Relaxed structures: SrLaAgSe3

Films of SrLaAgSe3 were cut with (001), (010) or (100) faces. Each has the bulk's composition, and bare surfaces. Indices refer to the conventional cell of the ordered crystal (P21/m). The in-plane lattice was held at the bulk's, and all atoms relaxed.

SrLaAgSe3 (P21/m), relaxed in PBEsol:
{"group": "P2_1/m", "cell": {"a": 7.548, "b": 4.283, "c": 9.635, "beta": 96.44}, "sites": [["Ag", "2e", 0.0654, 0.75, 0.0933], ["La", "2e", 0.2453, 0.25, 0.3937], ["Se", "2e", 0.0355, 0.25, 0.657], ["Se", "2e", 0.2697, 0.25, 0.0635], ["Se", "2e", 0.4971, 0.25, 0.6575], ["Sr", "2e", 0.3076, 0.75, 0.8245]]}

The (001) surface of SrLaAgSe3 (P21/m), 9.7 Å film, relaxed in PBEsol:
12
Lattice="7.7737 0 0 0 4.2499 0 0 0 19.9468" pbc="T T F"
Se 2.146 1.062 6.496
Se 6.165 1.062 6.674
La 4.096 3.187 6.758
Sr 0.378 3.187 7.918
Ag 5.281 1.062 9.137
Se 3.68 3.187 9.64
Se 0.057 1.062 10.307
Ag 6.23 3.187 10.81
Sr 3.359 1.062 12.029
La 7.415 1.062 13.188
Se 5.346 3.187 13.273
Se 1.591 3.187 13.451

The (010) surface of SrLaAgSe3 (P21/m), 8.5 Å film, relaxed in PBEsol:
24
Lattice="9.8523 0.0222 0 -1.5786 7.6117 0 0 0 19.3724" pbc="T T F"
Se 4.691 4.268 6.039
Se 5.837 0.575 6.332
Se 0.217 2.236 6.494
Ag 8.378 0.244 6.602
La 3.235 2.037 6.894
Sr 0.575 5.131 7.269
Sr 7.058 3.009 7.525
Se 7.683 5.949 8.084
La 4.491 6.014 8.308
Ag 0.638 0.825 8.729
Se 1.612 7.41 8.792
Se 2.506 3.86 9.137
Se 5.768 3.774 10.235
Se 6.662 0.224 10.58
Ag 7.636 6.809 10.643
La 3.783 1.62 11.065
Se 0.591 1.684 11.288
Sr 1.216 4.625 11.848
Sr 7.699 2.503 12.104
La 5.039 5.597 12.479
Ag -0.104 7.39 12.771
Se 8.057 5.398 12.878
Se 2.436 7.059 13.041
Se 3.582 3.366 13.334
